Relaxed structures: TaRu5Al4

In TaRu5Al4, one Ru atom in 20 (next to 4 Al, 6 Ru and 4 Ta) was replaced by Mn, Cu or Ir. All runs used one cell of 40 atoms, in which the atoms and the lattice relaxed.

TaRu5Al4 (P4/mmm), relaxed in r2SCAN+rVV10:
{"group": "P4/mmm", "cell": {"a": 3.036, "c": 14.917}, "sites": [["Al", "2g", 0, 0, 0.2085], ["Al", "2g", 0, 0, 0.4022], ["Ru", "1d", 0.5, 0.5, 0.5], ["Ru", "2h", 0.5, 0.5, 0.1035], ["Ru", "2h", 0.5, 0.5, 0.3021], ["Ta", "1a", 0, 0, 0]]}

TaRu5Al4 (P4/mmm), relaxed in HSE06:
{"group": "P4/mmm", "cell": {"a": 3.032, "c": 14.913}, "sites": [["Al", "2g", 0, 0, 0.2092], ["Al", "2g", 0, 0, 0.4024], ["Ru", "1d", 0.5, 0.5, 0.5], ["Ru", "2h", 0.5, 0.5, 0.1031], ["Ru", "2h", 0.5, 0.5, 0.3012], ["Ta", "1a", 0, 0, 0]]}

TaRu5Al4 (P4/mmm), relaxed in HSEsol:
{"group": "P4/mmm", "cell": {"a": 3.014, "c": 14.829}, "sites": [["Al", "2g", 0, 0, 0.2091], ["Al", "2g", 0, 0, 0.4023], ["Ru", "1d", 0.5, 0.5, 0.5], ["Ru", "2h", 0.5, 0.5, 0.1031], ["Ru", "2h", 0.5, 0.5, 0.3013], ["Ta", "1a", 0, 0, 0]]}

Mn substituting for Ru (next to 4 Al, 6 Ru and 4 Ta) in TaRu5Al4 (P4/mmm), 1 in 20, relaxed in r2SCAN:
{"group": "I4mm", "cell": {"a": 6.07, "c": 29.875}, "sites": [["Al", "8c", 0.2453, 0.2453, 0.3532], ["Al", "8c", 0.2488, 0.2488, 0.9507], ["Al", "8c", 0.2492, 0.2492, 0.6465], ["Al", "8c", 0.25, 0.25, 0.5491], ["Mn", "2a", 0, 0, 0.2997], ["Ru", "2a", 0, 0, 0.0001], ["Ru", "2a", 0, 0, 0.0991], ["Ru", "2a", 0, 0, 0.1981], ["Ru", "2a", 0, 0, 0.4011], ["Ru", "2a", 0, 0, 0.4999], ["Ru", "2a", 0, 0, 0.5988], ["Ru", "2a", 0, 0, 0.6985], ["Ru", "2a", 0, 0, 0.8026], ["Ru", "2a", 0, 0, 0.9001], ["Ru", "4b", 0, 0.5, 0.0991], ["Ru", "4b", 0, 0.5, 0.1984], ["Ru", "4b", 0, 0.5, 0.3021], ["Ru", "4b", 0, 0.5, 0.4008], ["Ru", "4b", 0, 0.5, 0.4999], ["Ta", "8c", 0.2476, 0.2476, 0.2509]]}

Mn substituting for Ru (next to 4 Al, 6 Ru and 4 Ta) in TaRu5Al4 (P4/mmm), 1 in 20, relaxed in PBEsol:
{"group": "I4mm", "cell": {"a": 6.054, "c": 29.77}, "sites": [["Al", "8c", 0.2458, 0.2458, 0.353], ["Al", "8c", 0.2492, 0.2492, 0.9507], ["Al", "8c", 0.2492, 0.2492, 0.6467], ["Al", "8c", 0.25, 0.25, 0.549], ["Mn", "2a", 0, 0, 0.2995], ["Ru", "2a", 0, 0, 0], ["Ru", "2a", 0, 0, 0.0991], ["Ru", "2a", 0, 0, 0.198], ["Ru", "2a", 0, 0, 0.4008], ["Ru", "2a", 0, 0, 0.4998], ["Ru", "2a", 0, 0, 0.5989], ["Ru", "2a", 0, 0, 0.6985], ["Ru", "2a", 0, 0, 0.8026], ["Ru", "2a", 0, 0, 0.9002], ["Ru", "4b", 0, 0.5, 0.0991], ["Ru", "4b", 0, 0.5, 0.1984], ["Ru", "4b", 0, 0.5, 0.3022], ["Ru", "4b", 0, 0.5, 0.4008], ["Ru", "4b", 0, 0.5, 0.4999], ["Ta", "8c", 0.2476, 0.2476, 0.251]]}

Mn substituting for Ru (next to 4 Al, 6 Ru and 4 Ta) in TaRu5Al4 (P4/mmm), 1 in 20, relaxed in r2SCAN+rVV10:
{"group": "I4mm", "cell": {"a": 6.056, "c": 29.811}, "sites": [["Al", "8c", 0.2452, 0.2452, 0.3531], ["Al", "8c", 0.2488, 0.2488, 0.9507], ["Al", "8c", 0.2492, 0.2492, 0.6465], ["Al", "8c", 0.25, 0.25, 0.5491], ["Mn", "2a", 0, 0, 0.2997], ["Ru", "2a", 0, 0, 0.0001], ["Ru", "2a", 0, 0, 0.0991], ["Ru", "2a", 0, 0, 0.198], ["Ru", "2a", 0, 0, 0.4011], ["Ru", "2a", 0, 0, 0.4998], ["Ru", "2a", 0, 0, 0.5988], ["Ru", "2a", 0, 0, 0.6985], ["Ru", "2a", 0, 0, 0.8026], ["Ru", "2a", 0, 0, 0.9], ["Ru", "4b", 0, 0.5, 0.0991], ["Ru", "4b", 0, 0.5, 0.1984], ["Ru", "4b", 0, 0.5, 0.3021], ["Ru", "4b", 0, 0.5, 0.4008], ["Ru", "4b", 0, 0.5, 0.4999], ["Ta", "8c", 0.2476, 0.2476, 0.2509]]}

Mn substituting for Ru (next to 4 Al, 6 Ru and 4 Ta) in TaRu5Al4 (P4/mmm), 1 in 20, relaxed in HSE06:
{"group": "I4mm", "cell": {"a": 6.05, "c": 29.801}, "sites": [["Al", "8c", 0.2445, 0.2445, 0.3536], ["Al", "8c", 0.2482, 0.2482, 0.9507], ["Al", "8c", 0.2494, 0.2494, 0.646], ["Al", "8c", 0.2499, 0.2499, 0.5491], ["Mn", "2a", 0, 0, 0.2999], ["Ru", "2a", 0, 0, 0], ["Ru", "2a", 0, 0, 0.0995], ["Ru", "2a", 0, 0, 0.1983], ["Ru", "2a", 0, 0, 0.4014], ["Ru", "2a", 0, 0, 0.5], ["Ru", "2a", 0, 0, 0.5993], ["Ru", "2a", 0, 0, 0.6987], ["Ru", "2a", 0, 0, 0.8023], ["Ru", "2a", 0, 0, 0.8995], ["Ru", "4b", 0, 0.5, 0.0995], ["Ru", "4b", 0, 0.5, 0.1986], ["Ru", "4b", 0, 0.5, 0.3017], ["Ru", "4b", 0, 0.5, 0.4003], ["Ru", "4b", 0, 0.5, 0.4999], ["Ta", "8c", 0.2475, 0.2475, 0.2509]]}

Cu substituting for Ru (next to 4 Al, 6 Ru and 4 Ta) in TaRu5Al4 (P4/mmm), 1 in 20, relaxed in r2SCAN:
{"group": "I4mm", "cell": {"a": 6.078, "c": 29.935}, "sites": [["Al", "8c", 0.2454, 0.2454, 0.8552], ["Al", "8c", 0.2489, 0.2489, 0.4511], ["Al", "8c", 0.2495, 0.2495, 0.645], ["Al", "8c", 0.2498, 0.2498, 0.5487], ["Cu", "2a", 0, 0, 0.3079], ["Ru", "2a", 0, 0, 0.099], ["Ru", "2a", 0, 0, 0.199], ["Ru", "2a", 0, 0, 0.4001], ["Ru", "2a", 0, 0, 0.4999], ["Ru", "2a", 0, 0, 0.5988], ["Ru", "2a", 0, 0, 0.699], ["Ru", "2a", 0, 0, 0.8018], ["Ru", "2a", 0, 0, 0.902], ["Ru", "2a", 0, 0, 0.9998], ["Ru", "4b", 0, 0.5, 0.0987], ["Ru", "4b", 0, 0.5, 0.198], ["Ru", "4b", 0, 0.5, 0.3008], ["Ru", "4b", 0, 0.5, 0.4003], ["Ru", "4b", 0, 0.5, 0.4999], ["Ta", "8c", 0.2495, 0.2495, 0.2493]]}

Cu substituting for Ru (next to 4 Al, 6 Ru and 4 Ta) in TaRu5Al4 (P4/mmm), 1 in 20, relaxed in PBEsol:
{"group": "I4mm", "cell": {"a": 6.06, "c": 29.842}, "sites": [["Al", "8c", 0.2463, 0.2463, 0.8548], ["Al", "8c", 0.2495, 0.2495, 0.451], ["Al", "8c", 0.2495, 0.2495, 0.6453], ["Al", "8c", 0.2497, 0.2497, 0.5488], ["Cu", "2a", 0, 0, 0.3077], ["Ru", "2a", 0, 0, 0.099], ["Ru", "2a", 0, 0, 0.199], ["Ru", "2a", 0, 0, 0.4004], ["Ru", "2a", 0, 0, 0.4999], ["Ru", "2a", 0, 0, 0.5988], ["Ru", "2a", 0, 0, 0.6989], ["Ru", "2a", 0, 0, 0.8018], ["Ru", "2a", 0, 0, 0.9017], ["Ru", "2a", 0, 0, 0.9999], ["Ru", "4b", 0, 0.5, 0.0987], ["Ru", "4b", 0, 0.5, 0.1979], ["Ru", "4b", 0, 0.5, 0.3009], ["Ru", "4b", 0, 0.5, 0.4003], ["Ru", "4b", 0, 0.5, 0.4999], ["Ta", "8c", 0.2495, 0.2495, 0.2493]]}

Cu substituting for Ru (next to 4 Al, 6 Ru and 4 Ta) in TaRu5Al4 (P4/mmm), 1 in 20, relaxed in r2SCAN+rVV10:
{"group": "I4mm", "cell": {"a": 6.064, "c": 29.871}, "sites": [["Al", "8c", 0.2457, 0.2457, 0.8551], ["Al", "8c", 0.249, 0.249, 0.4511], ["Al", "8c", 0.2495, 0.2495, 0.6451], ["Al", "8c", 0.2497, 0.2497, 0.5488], ["Cu", "2a", 0, 0, 0.3078], ["Ru", "2a", 0, 0, 0.099], ["Ru", "2a", 0, 0, 0.199], ["Ru", "2a", 0, 0, 0.4001], ["Ru", "2a", 0, 0, 0.4999], ["Ru", "2a", 0, 0, 0.5988], ["Ru", "2a", 0, 0, 0.6989], ["Ru", "2a", 0, 0, 0.8018], ["Ru", "2a", 0, 0, 0.9019], ["Ru", "2a", 0, 0, 0.9998], ["Ru", "4b", 0, 0.5, 0.0987], ["Ru", "4b", 0, 0.5, 0.198], ["Ru", "4b", 0, 0.5, 0.3009], ["Ru", "4b", 0, 0.5, 0.4003], ["Ru", "4b", 0, 0.5, 0.4999], ["Ta", "8c", 0.2494, 0.2494, 0.2494]]}

Cu substituting for Ru (next to 4 Al, 6 Ru and 4 Ta) in TaRu5Al4 (P4/mmm), 1 in 20, relaxed in HSE06:
{"group": "I4mm", "cell": {"a": 6.062, "c": 29.857}, "sites": [["Al", "8c", 0.243, 0.243, 0.8559], ["Al", "8c", 0.2476, 0.2476, 0.4514], ["Al", "8c", 0.2494, 0.2494, 0.6445], ["Al", "8c", 0.2496, 0.2496, 0.0484], ["Cu", "2a", 0, 0, 0.3078], ["Ru", "2a", 0, 0, 0.0997], ["Ru", "2a", 0, 0, 0.1993], ["Ru", "2a", 0, 0, 0.3992], ["Ru", "2a", 0, 0, 0.5], ["Ru", "2a", 0, 0, 0.5991], ["Ru", "2a", 0, 0, 0.6992], ["Ru", "2a", 0, 0, 0.8015], ["Ru", "2a", 0, 0, 0.9023], ["Ru", "2a", 0, 0, 0.9996], ["Ru", "4b", 0, 0.5, 0.0991], ["Ru", "4b", 0, 0.5, 0.1981], ["Ru", "4b", 0, 0.5, 0.3005], ["Ru", "4b", 0, 0.5, 0.4001], ["Ru", "4b", 0, 0.5, 0.4997], ["Ta", "8c", 0.2499, 0.2499, 0.2491]]}

Ir substituting for Ru (next to 4 Al, 6 Ru and 4 Ta) in TaRu5Al4 (P4/mmm), 1 in 20, relaxed in r2SCAN:
{"group": "I4mm", "cell": {"a": 6.088, "c": 29.907}, "sites": [["Al", "8c", 0.2479, 0.2479, 0.855], ["Al", "8c", 0.2491, 0.2491, 0.4513], ["Al", "8c", 0.2499, 0.2499, 0.1452], ["Al", "8c", 0.2499, 0.2499, 0.0488], ["Ir", "2a", 0, 0, 0.3027], ["Ru", "2a", 0, 0, 0.0991], ["Ru", "2a", 0, 0, 0.1985], ["Ru", "2a", 0, 0, 0.4007], ["Ru", "2a", 0, 0, 0.5], ["Ru", "2a", 0, 0, 0.599], ["Ru", "2a", 0, 0, 0.6982], ["Ru", "2a", 0, 0, 0.8016], ["Ru", "2a", 0, 0, 0.9016], ["Ru", "2a", 0, 0, 0.9999], ["Ru", "4b", 0, 0.5, 0.0989], ["Ru", "4b", 0, 0.5, 0.1982], ["Ru", "4b", 0, 0.5, 0.3016], ["Ru", "4b", 0, 0.5, 0.4011], ["Ru", "4b", 0, 0.5, 0.5], ["Ta", "8c", 0.2488, 0.2488, 0.7494]]}

Ir substituting for Ru (next to 4 Al, 6 Ru and 4 Ta) in TaRu5Al4 (P4/mmm), 1 in 20, relaxed in PBEsol:
{"group": "I4mm", "cell": {"a": 6.072, "c": 29.808}, "sites": [["Al", "8c", 0.2479, 0.2479, 0.8548], ["Al", "8c", 0.2492, 0.2492, 0.4512], ["Al", "8c", 0.2499, 0.2499, 0.1454], ["Al", "8c", 0.25, 0.25, 0.0489], ["Ir", "2a", 0, 0, 0.3029], ["Ru", "2a", 0, 0, 0.0991], ["Ru", "2a", 0, 0, 0.1985], ["Ru", "2a", 0, 0, 0.4008], ["Ru", "2a", 0, 0, 0.5], ["Ru", "2a", 0, 0, 0.5989], ["Ru", "2a", 0, 0, 0.6981], ["Ru", "2a", 0, 0, 0.8016], ["Ru", "2a", 0, 0, 0.9017], ["Ru", "2a", 0, 0, 0], ["Ru", "4b", 0, 0.5, 0], ["Ru", "4b", 0, 0.5, 0.0989], ["Ru", "4b", 0, 0.5, 0.1981], ["Ru", "4b", 0, 0.5, 0.3017], ["Ru", "4b", 0, 0.5, 0.4011], ["Ta", "8c", 0.2489, 0.2489, 0.7494]]}

Ir substituting for Ru (next to 4 Al, 6 Ru and 4 Ta) in TaRu5Al4 (P4/mmm), 1 in 20, relaxed in r2SCAN+rVV10:
{"group": "I4mm", "cell": {"a": 6.074, "c": 29.843}, "sites": [["Al", "8c", 0.2479, 0.2479, 0.855], ["Al", "8c", 0.2491, 0.2491, 0.4512], ["Al", "8c", 0.2499, 0.2499, 0.1453], ["Al", "8c", 0.2499, 0.2499, 0.0488], ["Ir", "2a", 0, 0, 0.3028], ["Ru", "2a", 0, 0, 0.0991], ["Ru", "2a", 0, 0, 0.1985], ["Ru", "2a", 0, 0, 0.4007], ["Ru", "2a", 0, 0, 0.5], ["Ru", "2a", 0, 0, 0.599], ["Ru", "2a", 0, 0, 0.6981], ["Ru", "2a", 0, 0, 0.8016], ["Ru", "2a", 0, 0, 0.9016], ["Ru", "2a", 0, 0, 0.9999], ["Ru", "4b", 0, 0.5, 0.0989], ["Ru", "4b", 0, 0.5, 0.1982], ["Ru", "4b", 0, 0.5, 0.3016], ["Ru", "4b", 0, 0.5, 0.4011], ["Ru", "4b", 0, 0.5, 0.5], ["Ta", "8c", 0.2488, 0.2488, 0.7494]]}

Ir substituting for Ru (next to 4 Al, 6 Ru and 4 Ta) in TaRu5Al4 (P4/mmm), 1 in 20, relaxed in HSE06:
{"group": "I4mm", "cell": {"a": 6.07, "c": 29.826}, "sites": [["Al", "8c", 0.2476, 0.2476, 0.8554], ["Al", "8c", 0.2493, 0.2493, 0.4515], ["Al", "8c", 0.2499, 0.2499, 0.1449], ["Al", "8c", 0.25, 0.25, 0.0486], ["Ir", "2a", 0, 0, 0.3022], ["Ru", "2a", 0, 0, 0.0001], ["Ru", "2a", 0, 0, 0.0996], ["Ru", "2a", 0, 0, 0.1989], ["Ru", "2a", 0, 0, 0.4001], ["Ru", "2a", 0, 0, 0.4998], ["Ru", "2a", 0, 0, 0.5994], ["Ru", "2a", 0, 0, 0.6985], ["Ru", "2a", 0, 0, 0.8013], ["Ru", "2a", 0, 0, 0.9012], ["Ru", "4b", 0, 0.5, 0.0994], ["Ru", "4b", 0, 0.5, 0.1985], ["Ru", "4b", 0, 0.5, 0.3014], ["Ru", "4b", 0, 0.5, 0.4007], ["Ru", "4b", 0, 0.5, 0.5], ["Ta", "8c", 0.2487, 0.2487, 0.7494]]}

Ir substituting for Ru (next to 4 Al, 6 Ru and 4 Ta) in TaRu5Al4 (P4/mmm), 1 in 20, relaxed in HSEsol:
{"group": "I4mm", "cell": {"a": 6.034, "c": 29.653}, "sites": [["Al", "8c", 0.2476, 0.2476, 0.8553], ["Al", "8c", 0.2492, 0.2492, 0.4515], ["Al", "8c", 0.2498, 0.2498, 0.0486], ["Al", "8c", 0.2499, 0.2499, 0.1449], ["Ir", "2a", 0, 0, 0.3022], ["Ru", "2a", 0, 0, 0.0996], ["Ru", "2a", 0, 0, 0.1989], ["Ru", "2a", 0, 0, 0.4001], ["Ru", "2a", 0, 0, 0.4999], ["Ru", "2a", 0, 0, 0.5994], ["Ru", "2a", 0, 0, 0.6984], ["Ru", "2a", 0, 0, 0.8013], ["Ru", "2a", 0, 0, 0.9012], ["Ru", "2a", 0, 0, 0], ["Ru", "4b", 0, 0.5, 0.0994], ["Ru", "4b", 0, 0.5, 0.1985], ["Ru", "4b", 0, 0.5, 0.3014], ["Ru", "4b", 0, 0.5, 0.4007], ["Ru", "4b", 0, 0.5, 0.5], ["Ta", "8c", 0.2487, 0.2487, 0.7494]]}
